Relaxed structures: Rh4Ni

Films of Rh4Ni were cut with (0001) or (10-11) faces. Each has the bulk's composition, and bare surfaces. Indices refer to the conventional cell of the ordered crystal (R-3m). On the cubic axes of the simpler crystal in which Ni and Rh aren't told apart, (0001) is of the type {111} and (10-11) is of the type {733}. The in-plane lattice was held at the bulk's, and all atoms relaxed.

The (0001) surface of Rh4Ni (R-3m), 10.7 Å film, spin-polarized, relaxed in PBEsol:
5
Lattice="2.653 0 0 -1.3265 2.2976 0 0 0 21.4664" pbc="T T F"
Rh 0 0 6.544
Rh 1.327 0.766 8.695
Ni 0 1.532 10.733
Rh 0 0 12.771
Rh 1.327 0.766 14.923

The (0001) surface of Rh4Ni (R-3m), 10.7 Å film, spin-polarized, relaxed in r2SCAN (doubtful):
5
Lattice="2.6674 0 0 -1.3337 2.3101 0 0 0 21.4664" pbc="T T F"
Rh 0 0 6.5
Rh 1.334 0.77 8.674
Ni 0 1.54 10.733
Rh 0 0 12.793
Rh 1.334 0.77 14.967

The (10-11) surface of Rh4Ni (R-3m), 9.2 Å film, spin-polarized, relaxed in PBEsol:
20
Lattice="2.653 0 0 -1.3265 10.6781 0 0 0 21.6959" pbc="T T F"
Rh 1.327 8.629 6.702
Rh 0 4.197 7.04
Ni 0 10.534 7.647
Rh 1.327 6.274 7.826
Rh 0 1.871 8.226
Rh 0 8.343 8.898
Rh 1.327 3.977 9.241
Ni 1.327 10.361 9.771
Rh 0 6.077 10.189
Rh 1.327 1.675 10.546
Rh 1.327 8.179 11.15
Rh 0 3.778 11.507
Ni 0 10.171 11.925
Rh 1.327 5.877 12.455
Rh 0 1.511 12.797
Rh 0 7.983 13.47
Rh 1.327 3.58 13.87
Ni 1.327 9.999 14.049
Rh 0 5.657 14.656
Rh 1.327 1.226 14.994

The (10-11) surface of Rh4Ni (R-3m), 9.2 Å film, spin-polarized, relaxed in r2SCAN (doubtful):
20
Lattice="2.6674 0 0 -1.3337 10.7547 0 0 0 21.6959" pbc="T T F"
Rh 1.334 8.652 6.648
Rh 0 4.234 7.023
Ni 0 10.589 7.6
Rh 1.334 6.314 7.803
Rh 0 1.88 8.226
Rh 0 8.407 8.873
Rh 1.334 4.001 9.234
Ni 1.334 10.425 9.768
Rh 0 6.114 10.191
Rh 1.334 1.673 10.551
Rh 1.334 8.252 11.145
Rh 0 3.811 11.505
Ni 0 10.255 11.928
Rh 1.334 5.924 12.462
Rh 0 1.518 12.823
Rh 0 8.045 13.47
Rh 1.334 3.611 13.893
Ni 1.334 10.09 14.096
Rh 0 5.69 14.673
Rh 1.334 1.273 15.048
